Orthorhombic Eu3Ag6Pb5 from first principles

The starting structure is that of Pr3Au6Sn5 (Pmmn), with Pr replaced by Eu, Sn replaced by Pb, and Au replaced by Ag.

Method
VASP relaxed the atoms and the lattice in PBE+U, with PBE PAW potentials (Ag, Eu, Pb_d), a 520 eV cutoff, Gaussian smearing of 0.1 eV, U = 6 eV on Eu f and 6×2×3 k-points along the computed cell's own vectors. The spins are collinear and spin–orbit coupling is left out, so no moment has an orbital part. An atom's moment is the part within a sphere round it, so the atoms' moments needn't add up to the cell's. In a test, a search of spin orders like the one below ended with antiparallel spins for three in four known antiferromagnets, and with parallel ones for seven in eight ferromagnets.

Computing times, on virtual CPUs of a shared Intel Xeon server
Method | k-points | Work | Runs | Total CPU time
PBE+U (VASP) | 6×2×3 | 1 cell of 28 atoms, relaxed | 6 | 90 h
A total includes any relaxation, mostly from another method's geometry, and further runs for band edges, spin states, other properties or references, whose cells and meshes can differ.

The PBE+U formation energy is against the pure elements, each relaxed by the same method, and has no fitted corrections. In a test on known compounds, such values lay typically 0.05 eV per atom from measured enthalpies, and over 0.18 in one case of ten. It doesn't show whether the crystal is stable against other compounds.

Structure
The crystal is orthorhombic (Pmmn). Its 28-atom cell in JSON:
{"lattice_angstrom": [[4.8592, 0.0, 0.0], [0.0, 13.9688, 0.0], [0.0, 0.0, 10.9955]], "species": ["Ag", "Ag", "Ag", "Ag", "Ag", "Ag", "Ag", "Ag", "Ag", "Ag", "Ag", "Ag", "Eu", "Eu", "Eu", "Eu", "Eu", "Eu", "Pb", "Pb", "Pb", "Pb", "Pb", "Pb", "Pb", "Pb", "Pb", "Pb"], "fractional": [[0.0, 0.8439, 0.8676], [0.0, 0.1561, 0.8676], [0.5, 0.6561, 0.1324], [0.5, 0.3439, 0.1324], [0.0, 0.0, 0.4604], [0.5, 0.5, 0.5396], [0.0, 0.3831, 0.5244], [0.0, 0.6169, 0.5244], [0.5, 0.1169, 0.4756], [0.5, 0.8831, 0.4756], [0.0, 0.0, 0.0384], [0.5, 0.5, 0.9616], [0.0, 0.8114, 0.2539], [0.0, 0.1886, 0.2539], [0.5, 0.6886, 0.7461], [0.5, 0.3114, 0.7461], [0.0, 0.5, 0.2549], [0.5, 0.0, 0.7451], [0.0, 0.8223, 0.6041], [0.0, 0.1777, 0.6041], [0.5, 0.6777, 0.3959], [0.5, 0.3223, 0.3959], [0.0, 0.3539, 0.9829], [0.0, 0.6461, 0.9829], [0.5, 0.1461, 0.0171], [0.5, 0.8539, 0.0171], [0.0, 0.5, 0.7497], [0.5, 0.0, 0.2503]]}

Spin moments in μB, in the same order of atoms:
PBE+U: 0.00 0.00 0.00 0.00 0.00 0.00 0.00 0.00 0.00 0.00 0.00 0.00 6.75 6.75 6.75 6.75 6.76 6.76 0.01 0.01 0.01 0.01 0.00 0.00 0.00 0.00 0.01 0.01

Results
Property | Method and value
Net spin moment of the 28-atom cell | PBE+U gives 43.23 μB
Formation energy | PBE+U gives −0.244 eV/atom
Volume | PBE+U gives 26.66 Å³ per atom

In PBE+U the state given has parallel spins, and no gap or one of under 0.1 eV. Its spins started with sizes of 7 μB on Eu. The crystal was first relaxed from a start with parallel spins, and two other patterns of signs were then tried at that geometry. The first state is the one given. The nearest other had antiparallel spins that cancel, and lay 1 meV per atom of Eu above it. So small a difference leaves the true order open. The relaxation kept the symmetry of the atoms and their starting spins. Any distortions of under 0.02 Å were then averaged out.